Relaxed structures: PbCdSe2

In PbCdSe2, every Cd atom was replaced by Mg, Zn or Hg. Each began in the structure of PbCdSe2, and the atoms and the lattice relaxed within its symmetry.

PbMgSe2 (P3m1), relaxed in rev-vdW-DF2 (VASP):
{"group": "P3m1", "cell": {"a": 4.113, "c": 14.913}, "sites": [["Mg", "1a", 0, 0, 0.3234], ["Mg", "1b", "1/3", "2/3", 0.8442], ["Pb", "1a", 0, 0, 0.5627], ["Pb", "1b", "1/3", "2/3", 0.0809], ["Se", "1b", "1/3", "2/3", 0.4003], ["Se", "1b", "1/3", "2/3", 0.6737], ["Se", "1c", "2/3", "1/3", 0.198], ["Se", "1c", "2/3", "1/3", 0.9167]]}

PbZnSe2 (P3m1), unstable to distortion according to a learned potential, relaxed in rev-vdW-DF2 (VASP):
{"group": "P3m1", "cell": {"a": 4.035, "c": 14.968}, "sites": [["Pb", "1a", 0, 0, 0.5692], ["Pb", "1b", "1/3", "2/3", 0.0814], ["Se", "1b", "1/3", "2/3", 0.3937], ["Se", "1b", "1/3", "2/3", 0.6791], ["Se", "1c", "2/3", "1/3", 0.1955], ["Se", "1c", "2/3", "1/3", 0.9042], ["Zn", "1a", 0, 0, 0.3313], ["Zn", "1b", "1/3", "2/3", 0.8456]]}

PbHgSe2 (P3m1), unstable to distortion according to a learned potential, relaxed in rev-vdW-DF2 (VASP):
{"group": "P3m1", "cell": {"a": 4.2, "c": 15.057}, "sites": [["Hg", "1a", 0, 0, 0.3192], ["Hg", "1b", "1/3", "2/3", 0.841], ["Pb", "1a", 0, 0, 0.5603], ["Pb", "1b", "1/3", "2/3", 0.0815], ["Se", "1b", "1/3", "2/3", 0.4084], ["Se", "1b", "1/3", "2/3", 0.6672], ["Se", "1c", "2/3", "1/3", 0.1943], ["Se", "1c", "2/3", "1/3", 0.9281]]}

PbMgSe2 (P3m1), held on the lattice of PbCdSe2, relaxed in rev-vdW-DF2 (VASP):
{"group": "P3m1", "cell": {"a": 4.179, "c": 15.07}, "sites": [["Mg", "1a", 0, 0, 0.3264], ["Mg", "1b", "1/3", "2/3", 0.8449], ["Pb", "1a", 0, 0, 0.5657], ["Pb", "1b", "1/3", "2/3", 0.0821], ["Se", "1b", "1/3", "2/3", 0.3987], ["Se", "1b", "1/3", "2/3", 0.6733], ["Se", "1c", "2/3", "1/3", 0.1953], ["Se", "1c", "2/3", "1/3", 0.9135]]}
